Computed properties of TiZnAl2 (I4/mmm)

This crystal was derived from TaZnAl2 (I4/mmm) by replacing Ta by Ti.

We optimised the atoms and lattice with plane-wave r2SCAN in our DFT code, keeping the symmetry. For comparison we relaxed it with PBEsol (our DFT code).

Computing times, on virtual CPUs of a shared Intel Xeon server
Method | k-points | One run
r2SCAN (our DFT code) | 10×10×10 | 92 s on 1 CPU
PBEsol (our DFT code) | 10×10×10 | 41 s on 1 CPU
rSCAN (GPAW) | 10×10×10 | not given
HSE06 (our DFT code) | 8×8×8 | 93 s on 2 CPUs
PBEsol+DMFT (w2dynamics) | 16×16×16 | not given
One run is the wall time to compute the 4-atom cell from scratch, at fixed geometry with those k-points, plus any analysis of its bands, orbitals and charges, which differs between methods. DMFT's k-points and times are for primitive cells, which can have fewer atoms, and one run covers its bands and all the iterations of its loop.

The plasma energy is the unscreened one, from the bands' slopes on the Fermi surface, which was sampled on a fine grid of its own, and not on the k-mesh. It is not the plasmon's energy, which is shifted by transitions between bands. Among metals that have been measured, Drude fits to optical data mostly come within 10% of such values for simple and noble metals. They are up to about 40% lower for transition metals and their compounds, and lower still for strongly correlated ones. The mean over directions is a root mean square. The resistivity is only the part that phonons cause in a perfect, ordered crystal, by the Boltzmann equation with harmonic phonons and no thermal expansion. In tests, half of 74 compounds measured 1.1 to 2 times r2SCAN's value, or 1.2 to 2.1 times PBEsol's, in part from their defects. A quarter measured more, carbides often several times as much, and a few about a third less than was computed. The mean over directions is the inverse of the mean conductivity, and is near a polycrystal's value.

The crystal is tetragonal (I4/mmm). Its primitive cell in POSCAR format:
TiZnAl2
1.0
-3.8296 0 0
0 3.8296 0
1.9148 -1.9148 -4.2681
Al Zn Ti
2 1 1
Direct
0.75 0.25 0.5
0.25 0.75 0.5
0.5 0.5 0
0 0 0

Property | Method and value
Formation energy (eV/atom) | r2SCAN gives −0.266, PBEsol gives −0.249
Volume per atom (Å³) | r2SCAN gives 15.65, PBEsol gives 15.50
Resistivity from phonons at 300 K (mean over directions), in μΩ cm | r2SCAN gives 18.5, PBEsol gives 19.1
Drude plasma energy (mean over directions), in eV | r2SCAN gives 5.03, PBEsol gives 4.83

It has no band gap in r2SCAN, and the states at the Fermi level are mainly Ti d. It has none in HSE06 either. Dynamical mean-field theory (PBEsol+DMFT in w2dynamics; U = 3.7 eV and J = 0.57 eV on Ti d) describes the paramagnet at 600 K. Such results depend on U and J. The paramagnet is a Fermi liquid. It has a mass enhancement of 1.2 and no large unscreened d moment.

At 0 K, r2SCAN finds no imaginary vibration in a supercell of 256 atoms.